Orthorhombic Ag6GaSn from first principles

The starting structure is that of Ag3Sn (Pmmn), with 1/2 of the Sn replaced by Ga in one ordered arrangement.

VASP relaxed the cell in PBEsol, with PBE PAW potentials (Ga_d, Ag, Sn_d), a 450 eV cutoff, Gaussian smearing of 0.1 eV. A copy was also relaxed with the machine-learned potential PET-MAD-S 1.6.

Computing times, on virtual CPUs of a shared server
Method | k-points | One run
PBEsol (VASP) | 9×7×8 | 3.6 min on 2 CPUs
PET-MAD-S 1.6 | n/a | under 1 s on 1 CPU
One run is the wall time to compute the 8-atom cell from scratch, at fixed geometry with those k-points, plus any analysis of its bands, orbitals and charges, which differs between methods.

The density of states is a broadened average over interpolated bands, and can be 20% or more from the value at the Fermi level itself.

The crystal is orthorhombic (Pmm2). Its primitive cell in POSCAR format:
Ag6GaSn
1.0
4.6833 0 0
0 5.8501 0
0 0 5.0462
Ga Ag Sn
1 6 1
Direct
0.5 0.5 0.6711
0.5 0 0.6711
0 0.5 0.3404
0 0.2577 0.8324
0.5 0.2561 0.1623
0 0.7423 0.8324
0.5 0.7439 0.1623
0 0 0.328

Formation energy (eV/atom): PBEsol gives −0.041, PET-MAD-S 1.6 gives 0.024
Volume per atom (Å³): PBEsol gives 17.28, PET-MAD-S 1.6 gives 17.93
Bulk modulus (GPa): PET-MAD-S 1.6 gives 78
Density of states at E_F (states/eV per atom): PBEsol gives 0.27

It has no band gap in PBEsol.

At 0 K, PET-MAD-S 1.6 finds no imaginary vibration in a supercell of 64 atoms.